Relaxed structures: Ge

In pure Ge, one Ge atom in 36 was replaced by Si, In or Sn. All runs used one cell of 36 atoms, in which the atoms and the lattice relaxed.

In substituting for Ge in Ge (P63/mmc), 1 in 36, relaxed in PBEsol (GPAW):
{"group": "R3m", "cell": {"a": 12.034, "c": 19.958}, "sites": [["Ge", "3a", 0, 0, 0.1325], ["Ge", "3a", 0, 0, 0.2571], ["Ge", "3a", 0, 0, 0.4657], ["Ge", "3a", 0, 0, 0.5904], ["Ge", "3a", 0, 0, 0.9281], ["Ge", "9b", 0.1036, 0.5518, 0.42], ["Ge", "9b", 0.1081, 0.554, 0.2972], ["Ge", "9b", 0.1094, 0.5547, 0.7583], ["Ge", "9b", 0.1102, 0.5551, 0.0902], ["Ge", "9b", 0.1104, 0.5552, 0.9655], ["Ge", "9b", 0.1109, 0.2218, 0.9683], ["Ge", "18c", 0.0006, 0.3355, 0.5893], ["Ge", "18c", 0.0015, 0.3339, 0.7987], ["In", "3a", 0, 0, 0.7997]]}

Sn substituting for Ge in Ge (P63/mmc), 1 in 36, relaxed in PBEsol (GPAW):
{"group": "R3m", "cell": {"a": 12.068, "c": 19.909}, "sites": [["Ge", "3a", 0, 0, 0.2632], ["Ge", "3a", 0, 0, 0.4655], ["Ge", "3a", 0, 0, 0.5903], ["Ge", "3a", 0, 0, 0.7988], ["Ge", "3a", 0, 0, 0.9237], ["Ge", "9b", 0.1007, 0.5504, 0.7541], ["Ge", "9b", 0.1094, 0.5547, 0.6304], ["Ge", "9b", 0.1097, 0.5548, 0.9673], ["Ge", "9b", 0.1101, 0.555, 0.0914], ["Ge", "9b", 0.1108, 0.5554, 0.4234], ["Ge", "9b", 0.1109, 0.5554, 0.2986], ["Ge", "18c", 0.0001, 0.3344, 0.9231], ["Ge", "18c", 0.0002, 0.3345, 0.1321], ["Sn", "3a", 0, 0, 0.1323]]}
